Relaxed structures: Ga4AlAs4Sb

Films of Ga4AlAs4Sb with (010) faces were cut to different thicknesses. Each has the bulk's composition, and bare surfaces. Indices refer to the conventional cell of the ordered crystal (Cm). The in-plane lattice was held at the bulk's, and all atoms relaxed.

The (010) surface of Ga4AlAs4Sb (Cm), 8.1 Å film, relaxed in PBEsol:
40
Lattice="20.3586 -0.0016 0 -0.0062 5.7407 0 0 0 19.1149" pbc="T T F"
Sb 12.222 1.4 6.023
As 4.115 1.377 6.303
As 8.042 1.418 6.307
As 16.377 1.427 6.295
As 20.316 1.404 6.288
Ga 2.041 2.463 6.975
Ga 6.063 2.624 7.048
Al 10.056 2.585 7.011
Ga 14.365 2.606 6.973
Ga 18.356 2.627 7.046
Ga 12.22 0.036 8.307
Ga 8.137 0.174 8.427
Ga 16.285 0.172 8.416
Ga 4.186 0.209 8.478
Al 20.243 0.237 8.453
Sb 2.03 4.447 8.636
As 14.288 4.448 8.554
As 6.14 4.461 8.632
As 10.131 4.454 8.565
As 18.283 4.47 8.622
As 8.107 1.6 10.493
Sb 12.213 1.576 10.479
As 16.322 1.589 10.483
As 20.314 1.583 10.55
As 4.112 1.579 10.561
Ga 14.362 3.078 10.638
Ga 6.103 3.043 10.699
Ga 18.313 3.044 10.688
Al 10.06 3.108 10.663
Ga 2.038 2.907 10.808
Ga 12.218 5.332 12.14
Ga 4.183 5.477 12.142
Ga 8.173 5.499 12.069
Ga 16.24 5.493 12.067
Al 20.232 5.455 12.104
As 14.291 4.247 12.812
As 6.195 4.298 12.82
As 10.134 4.275 12.827
As 18.219 4.287 12.808
Sb 2.039 4.271 13.092
